Crystal record: Hf2P (P-62m)

Hf2P was derived from Ti2P (P-62m) by replacing Ti by Hf.

Structure relaxed by PBEsol in the program Quantum ESPRESSO. Relaxed separately: the machine-learned potential SevenNet-0 and r2SCAN (VASP).

Computing times, on virtual CPUs of a shared server
Method | k-points | One run
PBEsol (Quantum ESPRESSO) | 6×6×9 | 2 min on 8 CPUs
r2SCAN (VASP) | 6×6×9 | not given
SevenNet-0 | n/a | under 1 s on 1 CPU
One run is the wall time to compute the 9-atom cell from scratch, at fixed geometry with those k-points, plus any analysis of its bands, orbitals and charges, which differs between methods.

The density of states is a broadened average over interpolated bands, and can be 20% or more from the value at the Fermi level itself. The formation energy's elemental references include orthorhombic P.

The crystal is hexagonal, P-62m (No. 189), with a = 7.021 Å, c = 3.672 Å. Its sites are P 1a (0, 0, 0), 2d (1/3, 2/3, 1/2); Hf 3g (0, 0.2546, 1/2), 3f (0, 0.5908, 0).

Formation energy (eV/atom): PBEsol gives −1.007, SevenNet-0 gives −0.962
Volume per atom (Å³): PBEsol gives 17.42, SevenNet-0 gives 18.03, r2SCAN gives 17.70
Bulk modulus (GPa): SevenNet-0 gives 145
Density of states at E_F (states/eV per atom): PBEsol gives 0.65, r2SCAN gives 0.59

It has no band gap in PBEsol, and the states at the Fermi level are mainly Hf d.

At 0 K, SevenNet-0 finds no imaginary vibration in a supercell of 18 atoms.